Relaxed structures: CdZnO2

Shear strain was applied to CdZnO2 between [010] and [100]. The strain is the decrease of the right angle between them, in hundredths of a radian. Indices refer to the conventional cell of the ordered crystal (Cm). Only the atoms relaxed in the strained cells.

CdZnO2 (Cm), relaxed in r2SCAN (VASP):
{"group": "Cm", "cell": {"a": 12.501, "b": 3.395, "c": 8.183, "beta": 104.37}, "sites": [["Cd", "2a", 0.0498, 0, 0.6201], ["Cd", "2a", 0.1115, 0, 0.2109], ["Cd", "2a", 0.2861, 0.5, 0.5615], ["O", "2a", 0.0013, 0.5, 0.141], ["O", "2a", 0.0733, 0.5, 0.7982], ["O", "2a", 0.1784, 0, 0.4833], ["O", "2a", 0.247, 0, 0.0806], ["O", "2a", 0.3549, 0.5, 0.8355], ["O", "2a", 0.4031, 0.5, 0.3985], ["Zn", "2a", 0.2274, 0.5, 0.947], ["Zn", "2a", 0.3861, 0, 0.2639], ["Zn", "2a", 0.4416, 0, 0.8989]]}

CdZnO2 (Cm), relaxed in PBEsol (GPAW):
{"group": "Cm", "cell": {"a": 12.427, "b": 3.372, "c": 8.148, "beta": 104.52}, "sites": [["Cd", "2a", 0.05, 0, 0.619], ["Cd", "2a", 0.1118, 0, 0.2124], ["Cd", "2a", 0.2865, 0.5, 0.562], ["O", "2a", 0.0018, 0.5, 0.1414], ["O", "2a", 0.0731, 0.5, 0.796], ["O", "2a", 0.1786, 0, 0.4837], ["O", "2a", 0.2459, 0, 0.0813], ["O", "2a", 0.3546, 0.5, 0.8353], ["O", "2a", 0.4029, 0.5, 0.3996], ["Zn", "2a", 0.2272, 0.5, 0.9465], ["Zn", "2a", 0.3859, 0, 0.2643], ["Zn", "2a", 0.4423, 0, 0.8979]]}

CdZnO2 (Cm), relaxed in WC (SIESTA):
{"group": "Cm", "cell": {"a": 12.386, "b": 3.371, "c": 8.107, "beta": 104.03}, "sites": [["Cd", "2a", 0.0495, 0, 0.6207], ["Cd", "2a", 0.1107, 0, 0.2079], ["Cd", "2a", 0.2834, 0.5, 0.562], ["O", "2a", 0.0007, 0.5, 0.1405], ["O", "2a", 0.0753, 0.5, 0.7981], ["O", "2a", 0.1769, 0, 0.4801], ["O", "2a", 0.2479, 0, 0.0816], ["O", "2a", 0.356, 0.5, 0.8343], ["O", "2a", 0.403, 0.5, 0.402], ["Zn", "2a", 0.2288, 0.5, 0.9478], ["Zn", "2a", 0.3858, 0, 0.2677], ["Zn", "2a", 0.4426, 0, 0.8968]]}

CdZnO2 (Cm), +1.12% shear strain between [010] and [100], relaxed in r2SCAN (VASP):
12
Lattice="-3.3955 -0.019 0 1.7328 6.2601 -0.0087 -0.0115 -2.046 -7.9239" pbc="T T T"
Zn -1.689 0.896 -7.508
Zn 0.013 3.68 -7.13
O -1.678 2.717 -6.626
O -1.699 -0.727 -6.326
Cd -0.003 -0.645 -4.915
Cd -1.689 2.419 -4.453
O 0.018 1.241 -3.833
O -1.673 4.215 -3.165
Zn 0.024 4.288 -2.098
Cd -0.01 0.963 -1.673
O -1.699 -0.281 -1.117
O 0.02 2.923 -0.643

CdZnO2 (Cm), +1.12% shear strain between [010] and [100], relaxed in PBEsol (GPAW):
12
Lattice="-3.3724 -0.0189 0 1.721 6.223 -0.0008 -0.0115 -2.0439 -7.8876" pbc="T T T"
Zn -1.679 0.879 -7.466
Zn 0.017 3.662 -7.083
O -1.664 2.69 -6.589
O -1.688 -0.728 -6.278
Cd -0.003 -0.644 -4.883
Cd -1.679 2.402 -4.433
O 0.016 1.231 -3.816
O -1.662 4.181 -3.152
Zn 0.023 4.255 -2.086
Cd -0.01 0.955 -1.675
O -1.687 -0.276 -1.115
O 0.02 2.89 -0.642

CdZnO2 (Cm), +1.12% shear strain between [010] and [100], relaxed in WC (SIESTA):
12
Lattice="-3.3713 -0.0188 0.0001 1.7204 6.2035 -0.0323 -0.0115 -1.9976 -7.8517" pbc="T T T"
Zn -1.677 0.931 -7.457
Zn 0.015 3.692 -7.071
O -1.664 2.736 -6.574
O -1.686 -0.669 -6.271
Cd -0.002 -0.627 -4.875
Cd -1.678 2.378 -4.432
O 0.017 1.233 -3.78
O -1.661 4.18 -3.182
Zn 0.024 4.244 -2.127
Cd -0.013 0.955 -1.639
O -1.689 -0.282 -1.104
O 0.02 2.909 -0.657

CdZnO2 (Cm), +2.25% shear strain between [010] and [100], relaxed in r2SCAN (VASP):
12
Lattice="-3.3955 -0.0382 0.0001 1.7682 6.2697 -0.0088 -0.0232 -2.046 -7.9239" pbc="T T T"
Zn -1.68 0.894 -7.508
Zn 0.036 3.689 -7.129
O -1.652 2.714 -6.626
O -1.7 -0.731 -6.326
Cd -0.005 -0.649 -4.914
Cd -1.682 2.405 -4.454
O 0.033 1.237 -3.832
O -1.652 4.201 -3.166
Zn 0.043 4.283 -2.098
Cd -0.021 0.961 -1.673
O -1.702 -0.293 -1.118
O 0.041 2.92 -0.643

CdZnO2 (Cm), +2.25% shear strain between [010] and [100], relaxed in PBEsol (GPAW):
12
Lattice="-3.3724 -0.0379 0 1.7561 6.2325 -0.0008 -0.023 -2.0439 -7.8876" pbc="T T T"
Zn -1.671 0.87 -7.467
Zn 0.034 3.662 -7.083
O -1.642 2.68 -6.589
O -1.691 -0.738 -6.278
Cd -0.007 -0.643 -4.883
Cd -1.672 2.392 -4.433
O 0.032 1.231 -3.815
O -1.638 4.172 -3.153
Zn 0.047 4.256 -2.086
Cd -0.019 0.955 -1.675
O -1.688 -0.286 -1.115
O 0.04 2.89 -0.642

CdZnO2 (Cm), +2.25% shear strain between [010] and [100], relaxed in WC (SIESTA):
12
Lattice="-3.3713 -0.0378 0.0002 1.7555 6.213 -0.0324 -0.023 -1.9976 -7.8517" pbc="T T T"
Zn -1.667 0.921 -7.457
Zn 0.033 3.694 -7.072
O -1.642 2.727 -6.575
O -1.685 -0.678 -6.27
Cd -0.002 -0.628 -4.873
Cd -1.667 2.369 -4.433
O 0.036 1.234 -3.781
O -1.639 4.169 -3.181
Zn 0.045 4.243 -2.126
Cd -0.03 0.955 -1.64
O -1.696 -0.291 -1.105
O 0.043 2.907 -0.656

CdZnO2 (Cm), +3.38% shear strain between [010] and [100], relaxed in r2SCAN (VASP):
12
Lattice="-3.3955 -0.0573 0.0001 1.8035 6.2793 -0.0088 -0.0348 -2.046 -7.9239" pbc="T T T"
Zn -1.673 0.885 -7.508
Zn 0.055 3.689 -7.129
O -1.629 2.705 -6.625
O -1.702 -0.74 -6.328
Cd -0.007 -0.648 -4.915
Cd -1.672 2.395 -4.453
O 0.051 1.236 -3.831
O -1.629 4.192 -3.167
Zn 0.066 4.283 -2.098
Cd -0.034 0.96 -1.672
O -1.706 -0.304 -1.118
O 0.061 2.92 -0.643

CdZnO2 (Cm), +3.38% shear strain between [010] and [100], relaxed in PBEsol (GPAW):
12
Lattice="-3.3724 -0.057 0 1.7913 6.242 -0.0008 -0.0346 -2.0439 -7.8876" pbc="T T T"
Zn -1.664 0.86 -7.467
Zn 0.051 3.662 -7.082
O -1.62 2.67 -6.588
O -1.693 -0.747 -6.279
Cd -0.011 -0.643 -4.883
Cd -1.661 2.383 -4.432
O 0.051 1.231 -3.815
O -1.614 4.163 -3.153
Zn 0.07 4.256 -2.086
Cd -0.031 0.955 -1.675
O -1.691 -0.295 -1.115
O 0.059 2.89 -0.643

CdZnO2 (Cm), +3.38% shear strain between [010] and [100], relaxed in WC (SIESTA):
12
Lattice="-3.3713 -0.0568 0.0003 1.7907 6.2225 -0.0324 -0.0346 -1.9976 -7.8517" pbc="T T T"
Zn -1.666 0.914 -7.458
Zn 0.053 3.696 -7.072
O -1.617 2.719 -6.574
O -1.69 -0.686 -6.27
Cd -0.008 -0.628 -4.873
Cd -1.648 2.357 -4.432
O 0.064 1.232 -3.779
O -1.62 4.159 -3.182
Zn 0.063 4.242 -2.126
Cd -0.041 0.955 -1.64
O -1.698 -0.302 -1.104
O 0.057 2.907 -0.657
